Relaxed structures: Ge7Si9

One point defect at a time was put into Ge7Si9: Si vacancy (site 4 of 9); Si vacancy (site 7 of 9). The perfect cell has 48 atoms. Its lattice was held, and the atoms relaxed.

Ge7Si9 (Cm), relaxed in r2SCAN (VASP):
{"group": "Cm", "cell": {"a": 6.78, "b": 3.914, "c": 25.652, "beta": 95.05}, "sites": [["Ge", "2a", 0.0616, 0.5, 0.6846], ["Ge", "2a", 0.0621, 0, 0.1863], ["Ge", "2a", 0.0936, 0.5, 0.7805], ["Ge", "2a", 0.094, 0, 0.2822], ["Ge", "2a", 0.1869, 0.5, 0.0612], ["Ge", "2a", 0.4381, 0.5, 0.8141], ["Ge", "2a", 0.4386, 0, 0.3158], ["Si", "2a", 0.1871, 0, 0.5613], ["Si", "2a", 0.2178, 0, 0.6533], ["Si", "2a", 0.2184, 0.5, 0.1551], ["Si", "2a", 0.3125, 0, 0.9376], ["Si", "2a", 0.3131, 0.5, 0.4392], ["Si", "2a", 0.3431, 0, 0.0296], ["Si", "2a", 0.3439, 0.5, 0.5315], ["Si", "2a", 0.4694, 0.5, 0.9081], ["Si", "2a", 0.4699, 0, 0.4097]]}

Ge7Si9 (started in Cm), relaxed in PBEsol (Quantum ESPRESSO) (doubtful: it relaxed to a cell whose proportions differ from the given one's by over 8%):
{"group": "R3m", "cell": {"a": 3.911, "c": 76.552}, "sites": [["Ge", "3a", 0, 0, 0.0621], ["Ge", "3a", 0, 0, 0.0941], ["Ge", "3a", 0, 0, 0.4387], ["Ge", "3a", 0, 0, 0.5615], ["Ge", "3a", 0, 0, 0.5935], ["Ge", "3a", 0, 0, 0.6871], ["Ge", "3a", 0, 0, 0.9381], ["Si", "3a", 0, 0, 0.1871], ["Si", "3a", 0, 0, 0.2177], ["Si", "3a", 0, 0, 0.3125], ["Si", "3a", 0, 0, 0.3432], ["Si", "3a", 0, 0, 0.47], ["Si", "3a", 0, 0, 0.7184], ["Si", "3a", 0, 0, 0.8131], ["Si", "3a", 0, 0, 0.8439], ["Si", "3a", 0, 0, 0.9694]]}

A neutral Si vacancy (site 4 of 9) in Ge7Si9 (Cm), 48-atom cell, relaxed in PBEsol (Quantum ESPRESSO) (doubtful: it relaxed to a cell whose proportions differ from the given one's by over 8%):
47
Lattice="5.8664 -3.387 0 0 -6.7739 0 1.9555 -1.129 -25.5172" pbc="T T T"
Si 5.868 -10.156 -23.879
Si 3.912 -6.775 -23.879
Si 1.952 -3.391 -23.879
Si 5.865 -7.902 -23.077
Si 3.912 -4.515 -23.103
Si 1.955 -1.13 -23.103
Ge 3.912 -4.516 -20.674
Ge 1.956 -1.13 -20.674
Ge 5.866 -7.902 -20.629
Ge 1.971 -5.654 -19.749
Ge 5.867 -5.627 -19.746
Ge 3.896 -2.267 -19.746
Ge 1.982 -5.66 -17.263
Ge 5.867 -5.615 -17.262
Ge 3.885 -2.273 -17.262
Si 5.867 -10.101 -16.412
Si 3.963 -6.804 -16.412
Si 1.904 -3.417 -16.412
Si 5.866 -10.02 -14.031
Si 4.033 -6.845 -14.031
Si 1.833 -3.457 -14.031
Si 3.911 -4.516 -13.51
Si 1.955 -1.129 -13.51
Si 5.867 -7.903 -12.532
Si 3.911 -4.517 -11.193
Si 1.956 -1.129 -11.193
Si 4.061 -8.946 -10.704
Si 5.867 -5.818 -10.704
Si 1.805 -5.558 -10.704
Ge 3.962 -9.002 -8.274
Ge 5.866 -5.704 -8.274
Ge 1.904 -5.615 -8.274
Ge 3.89 -6.762 -7.335
Ge 1.977 -3.375 -7.337
Ge 5.866 -3.411 -7.337
Ge 3.897 -6.766 -4.846
Ge 1.968 -3.379 -4.849
Ge 5.866 -3.402 -4.849
Si 5.867 -7.903 -4.043
Si 3.911 -4.515 -4.004
Si 1.954 -1.129 -4.004
Ge 5.868 -7.904 -1.6
Ge 3.911 -4.514 -1.574
Ge 1.954 -1.13 -1.574
Si 3.914 -9.027 -0.746
Si 1.954 -5.644 -0.746
Si 5.864 -5.65 -0.746

A neutral Si vacancy (site 7 of 9) in Ge7Si9 (Cm), 48-atom cell, relaxed in r2SCAN (VASP):
47
Lattice="5.8717 -3.39 0 0 -6.78 0 1.9572 -1.13 -25.5518" pbc="T T T"
Si 5.872 -10.168 -23.95
Si 1.956 -3.392 -23.95
Si 3.915 -6.78 -23.95
Si 5.871 -7.91 -23.17
Si 3.915 -4.52 -23.184
Si 1.957 -1.131 -23.184
Ge 3.914 -4.519 -20.765
Ge 1.957 -1.13 -20.765
Ge 5.87 -7.909 -20.743
Ge 1.965 -5.654 -19.883
Ge 5.871 -5.64 -19.881
Ge 3.906 -2.264 -19.881
Ge 1.972 -5.658 -17.409
Ge 5.872 -5.633 -17.408
Ge 3.9 -2.268 -17.408
Si 5.872 -10.137 -16.592
Si 3.943 -6.797 -16.592
Si 1.928 -3.407 -16.592
Si 5.871 -10.117 -14.217
Si 3.959 -6.806 -14.217
Si 1.911 -3.416 -14.217
Si 3.914 -4.52 -13.57
Si 1.957 -1.13 -13.57
Si 5.87 -7.909 -13.207
Si 1.958 -7.909 -11.242
Si 3.914 -4.521 -11.242
Si 3.972 -9.008 -10.62
Si 5.873 -5.716 -10.62
Si 1.898 -5.616 -10.619
Ge 3.943 -9.024 -8.22
Ge 5.872 -5.682 -8.22
Ge 1.931 -5.635 -8.219
Ge 3.911 -6.778 -7.308
Ge 1.962 -3.388 -7.309
Ge 5.872 -3.395 -7.309
Ge 3.909 -6.777 -4.829
Ge 1.964 -3.387 -4.832
Ge 5.872 -3.398 -4.832
Si 5.873 -7.911 -4.026
Si 3.915 -4.52 -4.01
Si 1.957 -1.131 -4.01
Ge 5.873 -7.911 -1.599
Ge 3.915 -4.519 -1.59
Ge 1.957 -1.131 -1.59
Si 3.916 -9.038 -0.77
Si 1.957 -5.65 -0.77
Si 5.871 -5.652 -0.77

A neutral Si vacancy (site 7 of 9) in Ge7Si9 (Cm), 48-atom cell, relaxed in PBEsol (Quantum ESPRESSO) (doubtful: it relaxed to a cell whose proportions differ from the given one's by over 8%):
47
Lattice="5.8664 -3.387 0 0 -6.7739 0 1.9555 -1.129 -25.5172" pbc="T T T"
Si 5.868 -10.156 -23.929
Si 3.912 -6.775 -23.929
Si 1.952 -3.391 -23.929
Si 3.912 -4.515 -23.153
Si 1.955 -1.13 -23.153
Si 5.865 -7.902 -23.127
Ge 5.866 -7.902 -20.68
Ge 3.912 -4.516 -20.724
Ge 1.956 -1.13 -20.724
Ge 1.971 -5.654 -19.799
Ge 5.867 -5.627 -19.796
Ge 3.896 -2.267 -19.796
Ge 1.982 -5.66 -17.313
Ge 5.867 -5.615 -17.312
Ge 3.885 -2.273 -17.312
Si 5.867 -10.101 -16.462
Si 3.963 -6.804 -16.462
Si 1.904 -3.417 -16.462
Si 5.866 -10.021 -14.081
Si 4.033 -6.844 -14.081
Si 1.834 -3.457 -14.081
Si 3.911 -4.516 -13.56
Si 1.955 -1.129 -13.56
Si 5.867 -7.903 -12.584
Si 3.911 -4.517 -11.243
Si 1.956 -1.129 -11.243
Si 4.061 -8.946 -10.753
Si 5.867 -5.818 -10.753
Si 1.805 -5.558 -10.754
Ge 3.962 -9.002 -8.324
Ge 5.866 -5.704 -8.324
Ge 1.904 -5.615 -8.324
Ge 3.89 -6.762 -7.385
Ge 1.976 -3.375 -7.387
Ge 5.866 -3.411 -7.387
Ge 3.897 -6.766 -4.896
Ge 1.968 -3.379 -4.899
Ge 5.866 -3.402 -4.899
Si 5.867 -7.903 -4.093
Si 3.91 -4.515 -4.054
Si 1.954 -1.129 -4.054
Ge 5.868 -7.904 -1.65
Ge 3.911 -4.514 -1.625
Ge 1.954 -1.13 -1.625
Si 3.914 -9.027 -0.796
Si 1.954 -5.644 -0.796
Si 5.864 -5.65 -0.796
